Li2NiBr5 (Cm)

Li2NiBr5 was modelled from Li2MnBr5 (Cm) by replacing Mn by Ni.

Method
PBEsol: plane-wave DFT (VASP), gave the structure
HSE06: hybrid DFT (VASP), at the PBEsol geometry
MACE-MPA-0: machine-learned potential, relaxed for itself

Computing times, on virtual CPUs of a shared Intel Xeon server
Method | k-points | One run
PBEsol (VASP) | 4×4×3 | not given
r2SCANh (VASP) | 2×2×2 | not given
HSE06 (VASP) | 2×2×2 | not given
MACE-MPA-0 | n/a | under 1 s on 1 CPU
PBEsol+DMFT (w2dynamics) | 8×6×6 | 9 min on 8 CPUs
One run is the wall time to compute the 16-atom cell from scratch, at fixed geometry with those k-points, plus any analysis of its bands, orbitals and charges, which differs between methods. DMFT's k-points and times are for primitive cells, which can have fewer atoms, and one run covers its bands and all the iterations of its loop.

The formation energy's elemental references include the Br2 molecule. The spins were started antiparallel, and another order may lie lower.

Structure
The crystal is monoclinic (Cm). Its 16-atom cell in POSCAR format:
Li2NiBr5
1.0
-4.9783 -4.3773 -0.4194
-4.9783 4.3773 -0.4194
-3.697 0 -9.2899
Li Ni Br
4 2 10
Direct
0.7941 0.2225 0.9971
0.2225 0.7941 0.9971
0.2941 0.7225 0.4971
0.7225 0.2941 0.4971
0.223 0.223 0.5761
0.723 0.723 0.0761
0.9817 0.9817 0.8275
0.5864 0.5864 0.9368
0.3709 0.3709 0.7046
0.9554 0.4919 0.5763
0.4919 0.9554 0.5763
0.4817 0.4817 0.3275
0.0864 0.0864 0.4368
0.8709 0.8709 0.2046
0.4554 0.9919 0.0763
0.9919 0.4554 0.0763

Li has 5 Br at 2.61 to 2.68 Å; Ni has 6 Br at 2.35 to 2.67 Å.

Stability
At 0 K, MACE-MPA-0 finds no imaginary vibration in a supercell of 64 atoms.

Properties
Band gap (eV): PBEsol gives 0.09, HSE06 gives 1.00
Formation energy (eV/atom): PBEsol gives −1.018, MACE-MPA-0 gives −1.028
Volume per atom (Å³): PBEsol gives 24.46, MACE-MPA-0 gives 27.07
Bulk modulus (GPa): MACE-MPA-0 gives 11

Dynamical mean-field theory (PBEsol+DMFT in w2dynamics; U = 8.9 eV and J = 0.93 eV on Ni d; a static U of 3 eV on Br p) describes the paramagnet at 600 K. Such results depend on U and J, and some true Mott insulators stay metals. The paramagnet is a Fermi liquid. It has a mass enhancement of 2.4 and no large unscreened d moment.